Ti2FePtSb2 (I-42d)

The starting structure is a calculated one from the Open Quantum Materials Database.

Method
Our DFT code relaxed the cell in HSE06, with our DFT code's soft PAW datasets, plane waves to 420 eV, Gaussian smearing of 0.02 eV. That geometry also served for LDA+U (VASP; U = 5.3 eV on Fe d). A copy was also relaxed with r2SCAN (our DFT code) and the machine-learned potential MACE-MPA-0.

Computing times, on virtual CPUs of a shared AMD EPYC server
Method | k-points | One run
HSE06 (our DFT code) | 5×5×5 | 3.8 min on 6 CPUs
HSE06 (VASP) | 3×3×3 | not given
r2SCAN (our DFT code) | 5×5×5 | 1.9 min on 1 CPU
LDA+U (VASP) | 5×5×5 | not given
r2SCAN+rVV10 (our DFT code) | 5×5×5 | 66 s on 1 CPU
HISS (our DFT code) | 3×3×3 | 1.7 min on 2 CPUs
MACE-MPA-0 | n/a | under 1 s on 1 CPU
One run is the wall time to compute the 12-atom cell from scratch, at fixed geometry with those k-points, plus any analysis of its bands, orbitals and charges, which differs between methods. Semilocal runs correct the energies, forces and stresses of HSE06 (VASP) and HISS (our DFT code) for a coarse k-mesh, and a single run's time leaves them out.

The properties listed below are for a state with no moment on Fe. Spin-orbit coupling is left out of the properties listed below, though the crystal holds Pt and Sb.

Structure
{"space_group": "I-42d (No. 122)", "abc_angstrom": [6.022, 6.022, 11.892], "angles": [90, 90, 90], "sites": [["Ti", "8d", 0.25, 0.2651, 0.375], ["Fe", "4a", 0, 0, 0], ["Sb", "8d", 0.2322, 0.25, 0.125], ["Pt", "4b", 0, 0, 0.5]]}

Stability
At 0 K, PBEsol in our DFT code finds no imaginary vibration at the zone centre.

Properties
Property | Method and value
Band gap (eV) | HSE06 gives 1.61, r2SCAN gives 1.05, LDA+U gives 0.75
Formation energy (eV/atom) | HSE06 gives −0.621, r2SCAN gives −0.697, MACE-MPA-0 gives −0.664
Volume per atom (Å³) | HSE06 gives 17.97, r2SCAN gives 18.29, MACE-MPA-0 gives 18.13
Bulk modulus (GPa) | MACE-MPA-0 gives 160
Shear modulus (GPa) | MACE-MPA-0 gives 49
Debye temperature from elasticity (K) | MACE-MPA-0 gives 298
Highest TO phonon at Γ (cm⁻¹) | MACE-MPA-0 gives 254

PBEsol in our DFT code disagrees on the shear modulus, giving 66 GPa. G0W0@r2SCAN in the program VASP has no result, as it failed a test of convergence.